Trigonal Hf2ZnNi3Al2 from first principles

Hf2ZnNi3Al2 was built from Hf2PdNi3Al2 (P3m1) by replacing Pd by Zn.

Method
We optimised the atoms and lattice with plane-wave r2SCAN in VASP, keeping the symmetry. For comparison we relaxed it with the machine-learned potential MACE-MPA-0.

Computing times, on virtual CPUs of a shared Intel Xeon server
Method | k-points | One run
r2SCAN (VASP) | 11×11×5 | not given
r2SCAN (GPAW) | 11×11×5 | 3.1 min on 8 CPUs
MACE-MPA-0 | n/a | under 1 s on 1 CPU
One run is the wall time to compute the 8-atom cell from scratch, at fixed geometry with those k-points, plus any analysis of its bands, orbitals and charges, which differs between methods.

The properties listed below are for a state with no moment on Ni. The density of states is a broadened average over interpolated bands, and can be 20% or more from the value at the Fermi level itself.

Structure
The crystal is trigonal (P3m1). Its primitive cell in POSCAR format:
Hf2ZnNi3Al2
1.0
2.0625 3.5724 0
2.0625 -3.5724 0
0 0 -7.9432
Al Ni Zn Hf
2 3 1 2
Direct
0.6667 0.3333 0.2433
0.6667 0.3333 0.7104
0 0 0.3261
0 0 0.6638
0.3333 0.6667 0.1516
0.3333 0.6667 0.8289
0 0 0.0059
0.3333 0.6667 0.4811

Properties
Property | Method and value
Formation energy (eV/atom) | r2SCAN gives −0.587, MACE-MPA-0 gives −0.564
Volume per atom (Å³) | r2SCAN gives 14.63, MACE-MPA-0 gives 14.96
Bulk modulus (GPa) | MACE-MPA-0 gives 146
Density of states at E_F (states/eV per atom) | r2SCAN gives 0.46

It has no band gap in r2SCAN, and the states at the Fermi level are mainly Ni d and Hf d.

Stability
At 0 K, MACE-MPA-0 finds no imaginary vibration in a supercell of 32 atoms.